Relaxed structures from a DFT study of interstitial Ta in Y2O3 (Ia-3)

They can include metastable forms and reference structures, such as a clean host or a free molecule. Learned potentials proposed many of the starting structures, and made any amorphous part.

A periodic cell (O96TaY64, charge +1, atomic moments summing to 1.5 μB), relaxed in r2SCAN:
161
Lattice="-10.6087 -10.6087 0 -10.6087 0 -10.6087 0 -10.6087 -10.6087" pbc="T T T"
O -12.114 -12.028 -20.072
O -14.749 -14.368 -19.813
O -17.282 -16.929 -19.722
Y -13.571 -16.063 -18.566
Ta -13.261 -13.261 -18.565
Y -12.951 -10.459 -18.565
Y -16.107 -13.263 -18.227
Y -10.598 -7.95 -18.215
O -17.326 -14.901 -17.382
O -14.518 -11.778 -17.404
O -9.24 -9.593 -17.408
O -16.968 -19.719 -17.296
O -14.868 -17.44 -17.275
O -11.773 -12.154 -17.318
O -14.408 -14.494 -17.058
O -19.732 -17.304 -16.954
O -12.078 -9.211 -16.919
Y -13.247 -18.241 -15.893
Y -15.901 -15.918 -15.919
Y -18.587 -13.615 -15.892
Y -10.619 -10.624 -15.912
Y -7.966 -8.309 -15.913
Y -13.291 -12.939 -15.711
O -14.433 -19.834 -14.879
O -17.399 -17.284 -14.893
O -9.122 -11.998 -14.875
O -14.422 -9.238 -14.884
O -12.102 -14.557 -14.823
O -11.643 -17.414 -14.524
O -16.938 -14.416 -14.539
O -14.909 -12.067 -14.484
O -9.59 -9.131 -14.545
O -11.648 -6.798 -14.533
O -14.528 -16.948 -14.422
O -19.832 -14.878 -14.428
O -9.223 -14.876 -14.409
O -11.984 -11.658 -14.384
O -6.694 -9.563 -14.428
Y -15.924 -18.561 -13.618
Y -10.588 -13.276 -13.579
Y -18.214 -15.915 -13.27
Y -8.312 -10.6 -13.268
Y -3.002 -10.589 -13.29
Y -12.906 -5.328 -13.288
Y -12.911 -15.932 -13.232
Y -13.616 -10.585 -13.234
Y -10.598 -18.57 -12.904
Y -15.924 -13.257 -12.893
Y -5.325 -13.246 -12.943
Y -10.606 -7.952 -12.914
O -11.994 -20.183 -12.1
O -9.219 -16.959 -12.094
O -14.531 -14.864 -12.105
O -17.298 -11.644 -12.094
O -6.691 -11.646 -12.113
O -11.991 -9.55 -12.101
O -9.235 -6.329 -12.096
O -11.641 -14.427 -11.969
O -20.193 -12.106 -11.983
O -9.574 -12.09 -11.99
O -14.874 -9.115 -11.989
O -4.27 -9.108 -11.998
O -6.35 -6.791 -11.999
O -11.613 -3.846 -12.038
O -17.409 -14.533 -11.661
O -3.811 -11.965 -11.699
O -9.121 -9.221 -11.658
O -12.089 -17.297 -11.643
O -6.791 -14.524 -11.647
O -14.419 -11.981 -11.639
O -12.1 -6.675 -11.638
Y -13.231 -2.974 -10.811
Y -7.947 -18.213 -10.609
Y -15.911 -15.907 -10.614
Y -10.604 -15.914 -10.597
Y -5.294 -15.898 -10.61
Y -13.256 -13.602 -10.604
Y -18.544 -12.906 -10.63
Y -7.982 -12.911 -10.625
Y -15.908 -10.607 -10.601
Y -10.619 -10.601 -10.607
Y -5.312 -10.604 -10.618
Y -0.012 -10.604 -10.602
Y -13.263 -8.307 -10.613
Y -2.666 -8.281 -10.629
Y -7.96 -7.603 -10.622
Y -10.602 -5.303 -10.604
O -9.112 -14.531 -9.559
O -12.106 -11.982 -9.563
O -17.398 -9.218 -9.568
O -6.809 -9.224 -9.575
O -14.444 -6.702 -9.603
O -3.816 -6.67 -9.576
O -9.072 -3.94 -9.562
O -9.553 -17.411 -9.226
O -14.869 -14.418 -9.235
O -16.949 -12.101 -9.234
O -6.396 -12.093 -9.248
O -11.656 -9.109 -9.226
O -1.045 -9.082 -9.247
O -9.568 -6.794 -9.224
O -11.983 -14.868 -9.11
O -9.248 -11.64 -9.122
O -14.536 -9.564 -9.112
O -3.955 -9.529 -9.13
O -6.683 -6.345 -9.129
O -12.004 -4.135 -9.118
O -9.196 -1.013 -9.14
Y -10.612 -13.255 -8.297
Y -15.924 -7.963 -8.307
Y -5.319 -7.937 -8.307
Y -10.415 -2.65 -8.295
Y -8.321 -15.925 -7.954
Y -18.201 -10.597 -7.959
Y -12.919 -10.608 -7.952
Y -7.644 -10.581 -7.972
Y -2.994 -5.305 -7.961
Y -8.27 -5.332 -7.941
Y -10.594 -7.976 -7.606
Y -5.301 -2.658 -7.616
O -14.539 -11.653 -6.804
O -9.23 -9.568 -6.785
O -11.958 -6.384 -6.783
O -1.377 -6.349 -6.801
O -6.665 -4.273 -6.791
O -9.573 -14.421 -6.679
O -11.653 -12.103 -6.679
O -6.345 -9.12 -6.689
O -4.258 -6.805 -6.687
O -9.517 -3.82 -6.665
O -6.841 -11.973 -6.351
O -3.807 -3.931 -6.35
O -6.801 -1.382 -6.354
O -12.097 -9.243 -6.337
O -9.104 -6.689 -6.338
Y -13.266 -12.92 -5.309
Y -15.918 -10.607 -5.316
Y -10.611 -10.615 -5.299
Y -5.311 -10.61 -5.309
Y -7.953 -8.31 -5.291
Y -2.65 -7.606 -5.301
Y -10.601 -5.31 -5.295
Y -5.294 -5.312 -5.306
Y -0.006 -5.306 -5.313
Y -7.931 -3.002 -5.289
O -9.113 -11.989 -4.252
O -6.792 -6.692 -4.255
O -1.494 -3.932 -4.274
O -9.563 -9.122 -3.914
O -6.339 -3.824 -3.923
O -4.272 -1.486 -3.944
O -11.991 -11.658 -3.808
O -6.678 -9.584 -3.817
O -3.922 -6.363 -3.812
Y -10.598 -13.265 -3.02
Y -5.307 -7.961 -2.999
Y -8.308 -10.607 -2.644
Y -7.601 -5.313 -2.646
O -3.929 -4.256 -1.529
O -6.323 -6.782 -1.368
O -9.123 -9.238 -1.02

A periodic cell (O96TaY64, charge -1), relaxed in r2SCAN:
161
Lattice="-10.6087 -10.6087 0 -10.6087 0 -10.6087 0 -10.6087 -10.6087" pbc="T T T"
Y -15.889 -15.901 -21.197
Y -10.62 -10.629 -21.193
O -12.046 -12.018 -20.105
O -14.8 -14.476 -19.808
O -17.293 -16.954 -19.721
Ta -13.266 -13.256 -18.57
Y -12.949 -10.498 -18.585
Y -13.573 -16.026 -18.545
Y -16.024 -13.241 -18.254
Y -10.606 -7.953 -18.217
O -17.343 -14.902 -17.384
O -14.504 -11.722 -17.35
O -9.229 -9.568 -17.409
O -16.963 -19.723 -17.292
O -14.878 -17.451 -17.263
O -11.724 -12.048 -17.324
O -19.733 -17.294 -16.955
O -14.474 -14.502 -17.028
O -12.08 -9.179 -16.924
Y -15.919 -21.213 -15.921
Y -13.252 -18.239 -15.893
Y -15.9 -15.892 -15.938
Y -10.642 -15.88 -15.946
Y -18.569 -13.609 -15.91
Y -15.893 -10.633 -15.925
Y -10.633 -10.623 -15.934
Y -7.963 -8.299 -15.914
Y -13.241 -12.949 -15.8
O -14.433 -19.838 -14.875
O -17.406 -17.285 -14.876
O -9.109 -11.99 -14.872
O -14.417 -9.229 -14.872
O -12.088 -14.558 -14.79
O -11.646 -17.411 -14.528
O -16.954 -14.417 -14.533
O -14.903 -12.079 -14.483
O -9.573 -9.116 -14.541
O -11.651 -6.788 -14.533
O -14.532 -16.954 -14.414
O -19.837 -14.871 -14.429
O -9.223 -14.876 -14.416
O -11.958 -11.644 -14.376
O -6.689 -9.562 -14.426
Y -15.921 -18.559 -13.611
Y -10.589 -13.271 -13.587
Y -18.223 -15.913 -13.267
Y -13.609 -10.606 -13.257
Y -8.307 -10.601 -13.267
Y -3.001 -10.593 -13.28
Y -12.913 -5.307 -13.264
Y -12.912 -15.929 -13.242
Y -10.601 -18.572 -12.911
Y -15.918 -13.259 -12.908
Y -5.324 -13.252 -12.935
Y -10.609 -7.95 -12.919
O -11.99 -20.177 -12.108
O -9.224 -16.96 -12.096
O -14.531 -14.868 -12.099
O -17.293 -11.651 -12.093
O -6.69 -11.646 -12.106
O -11.988 -9.559 -12.103
O -9.237 -6.341 -12.101
O -11.637 -14.421 -11.962
O -20.177 -12.105 -11.989
O -9.571 -12.089 -11.988
O -14.871 -9.125 -11.989
O -4.267 -9.111 -11.994
O -6.351 -6.792 -11.993
O -11.62 -3.833 -12.038
O -17.407 -14.534 -11.658
O -3.826 -11.964 -11.73
O -9.122 -9.224 -11.655
O -12.088 -17.292 -11.646
O -6.804 -14.532 -11.649
O -14.416 -11.987 -11.638
O -12.105 -6.684 -11.65
Y -13.281 -2.964 -10.72
Y -7.95 -18.223 -10.608
Y -15.917 -15.905 -10.615
Y -10.602 -15.917 -10.6
Y -13.258 -13.606 -10.607
Y -18.562 -12.913 -10.611
Y -7.975 -12.912 -10.624
Y -15.909 -10.613 -10.605
Y -10.617 -10.603 -10.613
Y -5.273 -10.641 -10.577
Y -13.263 -8.31 -10.614
Y -2.662 -8.283 -10.629
Y -7.963 -7.607 -10.617
Y -10.631 -5.28 -10.594
O -9.118 -14.53 -9.563
O -12.107 -11.986 -9.566
O -17.397 -9.228 -9.567
O -6.802 -9.224 -9.571
O -14.443 -6.735 -9.599
O -3.812 -6.657 -9.58
O -9.072 -3.955 -9.573
O -6.426 -12.088 -9.253
O -1.036 -9.072 -9.258
O -9.559 -17.407 -9.229
O -14.87 -14.415 -9.232
O -16.942 -12.106 -9.231
O -11.654 -9.119 -9.226
O -9.568 -6.804 -9.228
O -12.02 -4.189 -9.169
O -11.986 -14.87 -9.111
O -9.256 -11.638 -9.117
O -14.535 -9.58 -9.112
O -3.948 -9.487 -9.13
O -6.683 -6.343 -9.128
O -9.178 -1.01 -9.138
Y -10.611 -13.258 -8.301
Y -15.916 -7.96 -8.305
Y -5.32 -7.939 -8.306
Y -10.496 -2.672 -8.268
Y -8.31 -15.919 -7.955
Y -18.212 -10.603 -7.958
Y -12.916 -10.611 -7.953
Y -7.631 -10.589 -7.966
Y -2.996 -5.303 -7.96
Y -8.283 -5.324 -7.947
Y -10.594 -7.975 -7.608
Y -5.303 -2.655 -7.612
O -14.536 -11.652 -6.802
O -9.23 -9.571 -6.785
O -11.965 -6.428 -6.783
O -1.378 -6.334 -6.801
O -6.657 -4.276 -6.796
O -9.58 -14.416 -6.682
O -11.651 -12.107 -6.681
O -6.345 -9.109 -6.686
O -4.259 -6.795 -6.687
O -9.486 -3.826 -6.66
O -6.841 -11.959 -6.34
O -12.102 -9.256 -6.333
O -9.111 -6.689 -6.342
O -3.806 -3.927 -6.347
O -6.795 -1.383 -6.35
Y -10.612 -15.909 -5.308
Y -13.264 -12.916 -5.306
Y -10.605 -10.617 -5.298
Y -7.95 -8.307 -5.296
Y -2.65 -7.603 -5.299
Y -5.296 -5.311 -5.3
Y -7.938 -3.001 -5.289
O -9.115 -11.988 -4.255
O -6.792 -6.689 -4.258
O -1.497 -3.927 -4.275
O -4.276 -1.493 -3.951
O -9.562 -9.122 -3.92
O -6.342 -3.825 -3.925
O -11.991 -11.654 -3.813
O -6.677 -9.571 -3.811
O -3.925 -6.354 -3.81
Y -10.604 -13.263 -3.006
Y -5.303 -7.963 -2.994
Y -8.299 -10.61 -2.646
Y -7.606 -5.312 -2.646
O -3.955 -4.269 -1.537
O -6.341 -6.798 -1.372
O -9.115 -9.236 -1.037

A periodic cell (O96TaY64, charge +5), relaxed in r2SCAN:
161
Lattice="-10.6087 -10.6087 0 -10.6087 0 -10.6087 0 -10.6087 -10.6087" pbc="T T T"
O -12.455 -12.047 -19.93
O -14.626 -14.068 -19.779
O -17.269 -16.907 -19.746
Ta -13.261 -13.261 -18.565
Y -10.568 -7.932 -18.196
O -14.475 -11.896 -17.758
O -17.271 -14.935 -17.388
O -11.896 -12.455 -17.351
O -9.253 -9.615 -17.384
O -16.971 -19.704 -17.306
O -14.847 -17.418 -17.291
O -14.068 -14.475 -17.2
O -19.722 -17.309 -16.95
O -12.085 -9.251 -16.891
Y -13.23 -18.269 -15.864
Y -15.947 -15.996 -15.867
Y -18.59 -13.629 -15.872
Y -7.952 -8.313 -15.912
Y -10.607 -5.307 -15.91
Y -10.563 -10.575 -15.83
Y -13.268 -12.992 -15.557
O -14.436 -19.832 -14.878
O -17.391 -17.289 -14.893
O -9.123 -11.991 -14.868
O -14.443 -9.253 -14.919
O -12.101 -14.578 -14.796
O -16.907 -14.443 -14.557
O -14.936 -12.084 -14.555
O -11.643 -17.411 -14.529
O -9.589 -9.131 -14.537
O -11.646 -6.8 -14.517
O -14.531 -16.958 -14.427
O -19.821 -14.876 -14.417
O -9.225 -14.879 -14.415
O -11.987 -11.675 -14.408
O -6.696 -9.556 -14.424
Y -15.925 -18.578 -13.599
Y -10.56 -13.292 -13.557
Y -18.209 -15.914 -13.256
Y -2.99 -10.578 -13.316
Y -12.893 -5.345 -13.285
Y -12.923 -15.944 -13.206
Y -13.63 -10.568 -13.236
Y -8.295 -10.597 -13.248
Y -5.353 -13.23 -12.964
Y -10.598 -18.552 -12.922
Y -15.931 -13.263 -12.893
Y -10.608 -7.961 -12.905
O -11.991 -20.173 -12.094
O -9.218 -16.966 -12.097
O -14.54 -14.856 -12.115
O -17.31 -11.646 -12.104
O -6.688 -11.643 -12.106
O -12.003 -9.551 -12.122
O -9.233 -6.324 -12.086
O -11.638 -14.434 -11.967
O -20.225 -12.079 -11.964
O -9.575 -12.086 -11.994
O -14.876 -9.113 -12.004
O -4.27 -9.111 -11.992
O -6.357 -6.793 -11.999
O -11.587 -3.829 -11.966
O -17.427 -14.52 -11.666
O -6.79 -14.531 -11.653
O -14.428 -11.975 -11.675
O -3.813 -11.944 -11.726
O -9.121 -9.218 -11.661
O -12.086 -17.298 -11.643
O -12.08 -6.66 -11.602
Y -10.575 -21.134 -10.654
Y -2.684 -8.252 -10.658
Y -7.961 -18.209 -10.609
Y -15.912 -15.896 -10.61
Y -10.608 -15.911 -10.591
Y -13.252 -13.592 -10.604
Y -18.541 -12.892 -10.649
Y -8.012 -12.923 -10.639
Y -15.916 -10.606 -10.611
Y -10.627 -10.608 -10.607
Y -5.333 -10.58 -10.637
Y -13.259 -8.324 -10.626
Y -7.944 -7.618 -10.62
Y -10.526 -5.35 -10.643
O -9.103 -14.539 -9.551
O -12.11 -11.975 -9.562
O -17.409 -9.213 -9.571
O -6.803 -9.225 -9.574
O -14.438 -6.662 -9.63
O -3.825 -6.663 -9.579
O -9.105 -3.927 -9.542
O -6.422 -12.1 -9.274
O -9.551 -17.427 -9.215
O -14.866 -14.412 -9.242
O -16.98 -12.094 -9.242
O -11.666 -9.103 -9.234
O -1.067 -9.104 -9.23
O -9.565 -6.79 -9.227
O -11.975 -14.866 -9.107
O -9.25 -11.638 -9.129
O -14.547 -9.542 -9.123
O -3.969 -9.491 -9.117
O -6.69 -6.339 -9.131
O -9.251 -0.978 -9.133
O -12.047 -4.017 -8.763
Y -10.613 -13.252 -8.287
Y -15.954 -7.981 -8.325
Y -5.335 -7.902 -8.294
Y -10.254 -2.646 -8.225
Y -8.325 -15.93 -7.958
Y -18.198 -10.592 -7.954
Y -7.661 -10.56 -7.987
Y -2.384 -10.254 -7.95
Y -13.53 -5.659 -7.962
Y -2.984 -5.3 -7.965
Y -12.93 -10.613 -7.947
Y -8.253 -5.353 -7.925
Y -5.66 -13.267 -7.687
Y -10.578 -8.012 -7.618
Y -5.301 -2.662 -7.625
O -14.547 -11.656 -6.806
O -9.223 -9.574 -6.782
O -11.944 -6.422 -6.796
O -1.367 -6.371 -6.79
O -6.663 -4.275 -6.783
O -9.543 -14.427 -6.67
O -11.656 -12.11 -6.67
O -6.349 -9.123 -6.686
O -4.247 -6.811 -6.678
O -9.492 -3.813 -6.639
O -6.809 -11.986 -6.371
O -3.803 -3.938 -6.351
O -6.811 -1.374 -6.362
O -12.088 -9.25 -6.333
O -9.111 -6.688 -6.339
Y -13.271 -12.93 -5.309
Y -15.915 -10.61 -5.322
Y -10.61 -10.626 -5.303
Y -5.388 -10.563 -5.27
Y -7.97 -8.295 -5.292
Y -2.654 -7.589 -5.286
Y -10.58 -5.333 -5.275
Y -5.287 -5.306 -5.305
Y -7.902 -2.99 -5.274
O -6.793 -6.696 -4.252
O -9.095 -12.002 -4.246
O -1.486 -3.938 -4.238
O -9.557 -9.12 -3.913
O -6.339 -3.827 -3.918
O -4.275 -1.479 -3.946
O -11.983 -11.666 -3.798
O -6.681 -9.589 -3.826
O -3.911 -6.362 -3.79
Y -10.592 -13.259 -3.02
Y -5.306 -7.952 -3.008
Y -8.313 -10.608 -2.656
Y -7.618 -5.316 -2.665
O -3.927 -4.238 -1.504
O -6.325 -6.782 -1.375
O -9.131 -9.232 -1.019
Y -2.646 -2.922 -0.355
Y -5.351 -5.338 -0.082

A periodic cell (O96TaY64, atomic moments summing to 0.7 μB), relaxed in r2SCAN:
161
Lattice="-10.6087 -10.6087 0 -10.6087 0 -10.6087 0 -10.6087 -10.6087" pbc="T T T"
Y -15.899 -15.893 -21.208
Y -10.629 -10.618 -21.202
O -12.103 -12.005 -20.081
O -14.777 -14.419 -19.821
O -17.289 -16.944 -19.722
Y -13.586 -16.058 -18.576
Ta -13.261 -13.261 -18.565
Y -12.937 -10.464 -18.554
Y -16.059 -13.271 -18.241
Y -10.596 -7.945 -18.214
O -17.333 -14.908 -17.374
O -14.517 -11.745 -17.407
O -9.233 -9.578 -17.408
O -16.965 -19.725 -17.293
O -14.874 -17.451 -17.273
O -11.745 -12.103 -17.309
O -19.731 -17.294 -16.952
O -14.419 -14.517 -17.049
O -12.07 -9.19 -16.917
Y -13.251 -18.24 -15.894
Y -15.893 -15.905 -15.928
Y -18.577 -13.612 -15.9
Y -15.904 -10.624 -15.933
Y -10.623 -10.629 -15.922
Y -7.963 -8.303 -15.914
Y -13.272 -12.936 -15.768
O -14.431 -19.838 -14.875
O -17.399 -17.285 -14.882
O -9.114 -11.995 -14.873
O -14.418 -9.233 -14.881
O -12.089 -14.557 -14.824
O -11.645 -17.414 -14.526
O -16.945 -14.418 -14.537
O -14.908 -12.07 -14.494
O -9.579 -9.123 -14.541
O -11.649 -6.791 -14.532
O -14.527 -16.953 -14.418
O -19.837 -14.873 -14.426
O -9.222 -14.877 -14.411
O -11.969 -11.648 -14.375
O -6.691 -9.562 -14.425
Y -15.921 -18.559 -13.614
Y -10.591 -13.271 -13.586
Y -18.219 -15.912 -13.267
Y -8.31 -10.601 -13.267
Y -3.002 -10.594 -13.279
Y -12.91 -5.317 -13.272
Y -12.911 -15.928 -13.242
Y -13.612 -10.596 -13.249
Y -10.602 -18.572 -12.907
Y -15.92 -13.259 -12.904
Y -5.323 -13.251 -12.935
Y -10.61 -7.95 -12.915
O -11.995 -20.177 -12.103
O -9.223 -16.96 -12.096
O -14.529 -14.867 -12.103
O -17.294 -11.648 -12.095
O -6.691 -11.644 -12.11
O -11.99 -9.557 -12.1
O -9.237 -6.335 -12.094
O -11.641 -14.423 -11.971
O -20.186 -12.104 -11.985
O -9.572 -12.09 -11.988
O -14.874 -9.122 -11.989
O -4.269 -9.108 -11.995
O -6.351 -6.792 -11.995
O -11.614 -3.844 -12.028
O -17.405 -14.533 -11.66
O -3.824 -11.965 -11.697
O -9.121 -9.222 -11.655
O -12.091 -17.292 -11.646
O -6.8 -14.527 -11.648
O -14.417 -11.986 -11.642
O -12.104 -6.681 -11.64
Y -13.25 -2.977 -10.754
Y -7.951 -18.219 -10.607
Y -15.914 -15.905 -10.615
Y -10.603 -15.914 -10.601
Y -13.258 -13.604 -10.605
Y -18.554 -12.91 -10.621
Y -7.976 -12.911 -10.623
Y -15.908 -10.614 -10.603
Y -10.617 -10.602 -10.609
Y -5.305 -10.608 -10.609
Y -13.263 -8.313 -10.616
Y -2.663 -8.282 -10.627
Y -7.963 -7.603 -10.616
Y -10.618 -5.29 -10.588
O -9.115 -14.529 -9.562
O -12.105 -11.984 -9.566
O -17.4 -9.228 -9.569
O -6.806 -9.222 -9.573
O -14.452 -6.723 -9.604
O -3.814 -6.667 -9.576
O -9.071 -3.945 -9.569
O -6.394 -12.089 -9.253
O -9.557 -17.405 -9.228
O -14.87 -14.417 -9.233
O -16.947 -12.105 -9.231
O -11.655 -9.114 -9.224
O -1.039 -9.071 -9.248
O -9.569 -6.8 -9.222
O -11.985 -14.87 -9.112
O -9.247 -11.641 -9.119
O -14.536 -9.575 -9.112
O -3.948 -9.52 -9.128
O -6.683 -6.341 -9.126
O -12.005 -4.168 -9.114
O -9.19 -1.005 -9.148
Y -10.612 -13.258 -8.3
Y -15.926 -7.968 -8.308
Y -5.319 -7.938 -8.306
Y -10.464 -2.642 -8.281
Y -8.313 -15.92 -7.955
Y -18.209 -10.602 -7.958
Y -12.918 -10.612 -7.953
Y -7.631 -10.591 -7.967
Y -2.996 -5.301 -7.959
Y -8.282 -5.323 -7.946
Y -10.594 -7.975 -7.606
Y -5.301 -2.655 -7.613
O -14.538 -11.652 -6.8
O -9.23 -9.572 -6.786
O -11.965 -6.393 -6.785
O -1.377 -6.338 -6.8
O -6.667 -4.272 -6.794
O -9.575 -14.417 -6.681
O -11.652 -12.105 -6.68
O -6.345 -9.114 -6.69
O -4.258 -6.799 -6.689
O -9.52 -3.824 -6.66
O -6.799 -1.384 -6.351
O -6.842 -11.969 -6.344
O -12.099 -9.247 -6.336
O -9.108 -6.691 -6.34
O -3.808 -3.929 -6.347
Y -10.614 -15.908 -5.309
Y -13.264 -12.917 -5.307
Y -10.608 -10.617 -5.298
Y -7.95 -8.31 -5.296
Y -2.651 -7.6 -5.297
Y -10.608 -5.305 -5.303
Y -5.297 -5.311 -5.303
Y -7.938 -3.002 -5.29
Y -5.311 0.001 -5.312
O -9.117 -11.989 -4.252
O -6.792 -6.691 -4.257
O -1.496 -3.927 -4.27
O -9.562 -9.121 -3.918
O -6.341 -3.823 -3.925
O -4.272 -1.49 -3.942
O -11.993 -11.655 -3.809
O -6.676 -9.578 -3.818
O -3.924 -6.357 -3.812
Y -10.602 -13.263 -3.008
Y -5.303 -7.963 -2.998
Y -8.303 -10.61 -2.646
Y -7.603 -5.312 -2.645
O -3.945 -4.265 -1.537
O -6.335 -6.79 -1.371
O -9.123 -9.237 -1.03

A periodic cell (O96TaY64, charge +2, atomic moments summing to 2.4 μB), relaxed in r2SCAN:
161
Lattice="-10.6087 -10.6087 0 -10.6087 0 -10.6087 0 -10.6087 -10.6087" pbc="T T T"
O -12.156 -12.025 -20.031
O -14.727 -14.366 -19.8
O -17.282 -16.93 -19.727
Y -13.588 -16.13 -18.579
Ta -13.261 -13.261 -18.565
Y -12.934 -10.392 -18.551
Y -16.13 -13.275 -18.238
Y -10.582 -7.934 -18.208
O -14.496 -11.794 -17.46
O -17.32 -14.906 -17.38
O -9.241 -9.592 -17.403
O -16.967 -19.72 -17.296
O -14.863 -17.439 -17.285
O -11.795 -12.156 -17.33
O -14.366 -14.496 -17.098
O -19.727 -17.298 -16.952
O -12.076 -9.202 -16.919
Y -13.243 -18.249 -15.883
Y -15.91 -15.93 -15.909
Y -18.588 -13.617 -15.886
Y -10.605 -10.612 -15.896
Y -7.959 -8.305 -15.913
Y -13.275 -12.933 -15.696
O -14.432 -19.835 -14.874
O -17.394 -17.282 -14.891
O -9.122 -11.991 -14.875
O -14.424 -9.24 -14.896
O -12.104 -14.554 -14.828
O -11.643 -17.412 -14.53
O -16.93 -14.423 -14.544
O -14.906 -12.076 -14.506
O -9.587 -9.128 -14.544
O -11.648 -6.794 -14.527
O -14.531 -16.951 -14.427
O -19.832 -14.874 -14.422
O -9.226 -14.879 -14.414
O -11.981 -11.659 -14.387
O -6.694 -9.558 -14.426
Y -15.923 -18.564 -13.61
Y -10.579 -13.279 -13.576
Y -18.217 -15.912 -13.263
Y -8.306 -10.599 -13.261
Y -2.998 -10.589 -13.287
Y -12.905 -5.33 -13.283
Y -12.915 -15.932 -13.234
Y -13.618 -10.582 -13.238
Y -10.599 -18.566 -12.911
Y -15.923 -13.261 -12.897
Y -5.334 -13.243 -12.945
Y -10.609 -7.954 -12.912
O -11.991 -20.179 -12.094
O -9.22 -16.963 -12.095
O -14.533 -14.865 -12.106
O -17.299 -11.648 -12.099
O -6.687 -11.643 -12.107
O -11.992 -9.554 -12.105
O -9.24 -6.326 -12.089
O -11.643 -14.427 -11.974
O -20.201 -12.098 -11.977
O -9.57 -12.09 -11.99
O -14.874 -9.118 -11.994
O -4.27 -9.109 -11.991
O -6.355 -6.791 -11.997
O -11.616 -3.837 -12.015
O -17.41 -14.53 -11.662
O -3.809 -11.968 -11.693
O -9.122 -9.219 -11.659
O -12.091 -17.294 -11.647
O -6.791 -14.531 -11.646
O -14.421 -11.982 -11.65
O -12.098 -6.673 -11.625
Y -13.247 -2.979 -10.825
Y -10.612 -21.2 -10.612
Y -7.955 -18.216 -10.608
Y -15.912 -15.904 -10.612
Y -10.605 -15.911 -10.6
Y -13.257 -13.601 -10.604
Y -18.543 -12.904 -10.635
Y -7.983 -12.915 -10.627
Y -15.91 -10.612 -10.605
Y -10.618 -10.605 -10.607
Y -5.312 -10.6 -10.616
Y -13.261 -8.319 -10.618
Y -2.67 -8.272 -10.638
Y -7.957 -7.607 -10.618
Y -10.592 -5.308 -10.605
O -9.112 -14.532 -9.56
O -12.105 -11.982 -9.564
O -17.404 -9.223 -9.569
O -6.804 -9.226 -9.574
O -14.446 -6.711 -9.602
O -3.819 -6.67 -9.574
O -9.083 -3.932 -9.557
O -9.555 -17.41 -9.225
O -14.869 -14.417 -9.235
O -16.955 -12.101 -9.235
O -6.389 -12.104 -9.249
O -11.657 -9.111 -9.227
O -1.051 -9.083 -9.236
O -9.571 -6.791 -9.226
O -11.983 -14.869 -9.112
O -9.243 -11.643 -9.123
O -14.54 -9.567 -9.116
O -3.946 -9.524 -9.113
O -6.686 -6.343 -9.126
O -12.026 -4.118 -9.061
O -9.202 -1.007 -9.141
Y -10.613 -13.256 -8.296
Y -15.94 -7.979 -8.313
Y -5.324 -7.93 -8.302
Y -10.392 -2.638 -8.283
Y -8.32 -15.922 -7.957
Y -18.202 -10.599 -7.956
Y -12.921 -10.613 -7.952
Y -7.641 -10.579 -7.974
Y -2.992 -5.3 -7.96
Y -8.273 -5.334 -7.938
Y -10.59 -7.983 -7.61
Y -5.3 -2.656 -7.616
O -14.54 -11.653 -6.8
O -9.227 -9.57 -6.786
O -11.968 -6.389 -6.799
O -1.374 -6.346 -6.796
O -6.67 -4.27 -6.789
O -9.567 -14.42 -6.677
O -11.653 -12.105 -6.678
O -6.342 -9.122 -6.686
O -4.256 -6.802 -6.685
O -9.524 -3.809 -6.663
O -6.83 -11.98 -6.355
O -6.802 -1.381 -6.352
O -12.095 -9.243 -6.338
O -9.11 -6.687 -6.338
O -3.808 -3.93 -6.348
Y -10.612 -15.909 -5.307
Y -13.266 -12.92 -5.309
Y -15.917 -10.61 -5.313
Y -10.611 -10.617 -5.3
Y -5.321 -10.604 -5.307
Y -7.956 -8.306 -5.294
Y -2.653 -7.593 -5.294
Y -10.601 -5.312 -5.296
Y -5.296 -5.308 -5.306
Y -7.93 -2.998 -5.285
O -6.792 -6.693 -4.254
O -1.493 -3.93 -4.262
O -9.112 -11.992 -4.25
O -9.559 -9.121 -3.915
O -6.343 -3.823 -3.922
O -4.27 -1.485 -3.938
O -11.99 -11.656 -3.806
O -6.673 -9.587 -3.823
O -3.921 -6.359 -3.807
Y -10.6 -13.26 -3.015
Y -5.304 -7.958 -3
Y -7.607 -5.314 -2.651
Y -8.305 -10.609 -2.65
O -3.933 -4.253 -1.525
O -6.326 -6.785 -1.368
O -9.128 -9.24 -1.021
Y -5.309 -5.301 -0.016
